Crystal record: LuSc3Os8 (P3m1)

This crystal was built from LuOs2 (P63/mmc) by replacing 75% of the Lu by Sc in an ordered pattern.

How was it computed?
Structure relaxed by r2SCAN in the program VASP. Relaxed separately: PBEsol (VASP) and the machine-learned potential PET-OMat-S.

Computing times, on virtual CPUs of a shared server
Method | k-points | One run
r2SCAN (VASP) | 7×7×4 | not given
r2SCAN (GPAW) | 7×7×4 | 46 min on 8 CPUs
PBEsol (VASP) | 7×7×4 | not given
PET-OMat-S | n/a | under 1 s on 1 CPU
One run is the wall time to compute the 12-atom cell from scratch, at fixed geometry with those k-points, plus any analysis of its bands, orbitals and charges, which differs between methods.

The density of states is a broadened average over interpolated bands, and can be 20% or more from the value at the Fermi level itself. The k-mesh alone can make changes of about 3% in the density of states, so its trend here is hardly resolved.

Where are the atoms?
data_LuSc3Os8
_symmetry_space_group_name_H-M 'P3m1'
_symmetry_Int_Tables_number 156
_cell_length_a 5.182
_cell_length_b 5.182
_cell_length_c 8.638
_cell_angle_alpha 90
_cell_angle_beta 90
_cell_angle_gamma 120
loop_
_atom_site_label
_atom_site_fract_x
_atom_site_fract_y
_atom_site_fract_z
Sc1 0.3333 0.6667 0.4304
Lu1 0.6667 0.3333 0.565
Sc2 0.6667 0.3333 0.9345
Sc3 0.3333 0.6667 0.0671
Os1 0.1728 0.3456 0.7523
Os2 0.3451 0.1726 0.2486
Os3 0 0 0.0004
Os4 0 0 0.4999

What does the calculation predict?
Formation energy (eV/atom): r2SCAN gives −0.444, PBEsol gives −0.359, PET-OMat-S gives −0.393
Volume per atom (Å³): r2SCAN gives 16.74, PBEsol gives 16.47, PET-OMat-S gives 17.04
Bulk modulus (GPa): PET-OMat-S gives 229
Density of states within 0.4 eV of E_F (states/eV per atom): r2SCAN gives 0.85, PBEsol gives 0.90

It has no band gap in r2SCAN, and the states at the Fermi level are mainly Os d.

What is known of its stability?
At 0 K, PET-OMat-S finds no imaginary vibration in a supercell of 48 atoms.